Orthorhombic MgPdF4 from first principles

This crystal was built from MgNiF4 (Cmmm; itself made from NiF2 by substitution) by replacing Ni by Pd.

How was it computed?
The geometry is from PBE (Quantum ESPRESSO, 80 Ry cutoff) under symmetry constraints. Values from the machine-learned potential MACE-MPA-0 and PBEsol (VASP) follow a separate relaxation.

Computing times, on virtual CPUs of a shared server
Method | k-points | One run
PBE (Quantum ESPRESSO) | 8×8×12 | 2.1 min on 8 CPUs
PBEsol (VASP) | 8×8×12 | not given
r2SCAN (VASP) | 8×8×12 | not given
MACE-MPA-0 | n/a | under 1 s on 1 CPU
One run is the wall time to compute the 6-atom cell from scratch, at fixed geometry with those k-points, plus any analysis of its bands, orbitals and charges, which differs between methods.

The density of states is a broadened average over interpolated bands, and can be 20% or more from the value at the Fermi level itself.

Where are the atoms?
data_MgPdF4
_symmetry_space_group_name_H-M 'Cmmm'
_symmetry_Int_Tables_number 65
_cell_length_a 6.759
_cell_length_b 6.809
_cell_length_c 3.384
_cell_angle_alpha 90
_cell_angle_beta 90
_cell_angle_gamma 90
loop_
_atom_site_label
_atom_site_fract_x
_atom_site_fract_y
_atom_site_fract_z
F1 0 0.3194 0
F2 0.2047 0 0.5
Mg1 0 0.5 0.5
Pd1 0 0 0

What does the calculation predict?
Property | PBE | MACE-MPA-0 | PBEsol
Formation energy (eV/atom) | −2.225 | n/a | −2.197
Volume per atom (Å³) | 12.98 | 13.03 | 12.32
Bulk modulus (GPa) | n/a | 91 | n/a
Density of states at E_F (states/eV per atom) | 0.91 | n/a | 0.79

It has no band gap in PBE, and the states at the Fermi level are mainly Pd d and F p.

What is known of its stability?
At 0 K, MACE-MPA-0 finds no imaginary vibration in a supercell of 48 atoms.